Crystal record: SnPb2Cd2S5 (Cm)

SnPb2Cd2S5 was derived from Pb3Cd2S5 (C2/m; itself made from PbS by substitution) by replacing 33.3% of the Pb by Sn in an ordered pattern.

r2SCAN: meta-GGA DFT (VASP), gave the structure
HSE06: hybrid DFT (VASP), relaxed for itself
PBEsol: plane-wave DFT (VASP), relaxed for itself

Computing times, on virtual CPUs of a shared Intel Xeon server
Method | k-points | One run
r2SCAN (VASP) | 5×5×4 | not given
r2SCAN (GPAW) | 5×5×4 | 9.3 min on 6 CPUs
PBEsol (VASP) | 5×5×4 | not given
SCAN (GPAW) | 5×5×4 | 9.1 min on 6 CPUs
MS-PBEl (VASP) | 5×5×4 | not given
HSE06 (VASP) | 2×2×2 | not given
LC-ωPBE (VASP) | 3×3×2 | not given
One run is the wall time to compute the 10-atom cell from scratch, at fixed geometry with those k-points, plus any analysis of its bands, orbitals and charges, which differs between methods. Semilocal runs correct the energies, forces and stresses of HSE06 (VASP) for a coarse k-mesh, and a single run's time leaves them out.

Spin-orbit coupling is left out of the properties listed below, though the crystal holds Pb. The formation energy's elemental references include the S8 molecule. The HSE06 k-mesh is coarse, which can put its gap about 0.1 eV off.

The crystal is monoclinic (Cm). Its primitive cell in fractional coordinates:
a, b, c = 6.959, 6.959, 9.037 Å; α, β, γ = 129.09°, 129.09°, 49.5°
S 0.2084 0.2084 0.5834
S 0.9934 0.9934 0.9795
S 0.8048 0.8048 0.4218
S 0.5958 0.5958 0.7834
S 0.4135 0.4135 0.2439
Cd 0.3053 0.3053 0.407
Cd 0.6973 0.6973 0.5983
Sn 0.0867 0.0867 0.7857
Pb 0.9011 0.9011 0.205
Pb 0.4937 0.4937 0.992

Property | r2SCAN | HSE06 | PBEsol
Band gap (eV) | 0.75 | 1.81 | 0.28
Formation energy (eV/atom) | −0.616 | −0.514 | −0.507
Volume per atom (Å³) | 23.95 | 25.31 | 23.00
Harmonic-mean electron mass (m_e) | 0.308 | n/a | n/a

In r2SCAN the gap is indirect; the valence edge is mainly S p and Sn s. LC-ωPBE typically makes a semiconductor's gap 4.5 eV too wide. The hybrid LC-ωPBE in the program VASP disagrees on the band gap, giving 5.25 eV.

At 0 K, the machine-learned potential PET-MAD-S 1.6+D3(BJ) finds it unstable, with imaginary vibration at the zone centre (down to 106i cm⁻¹).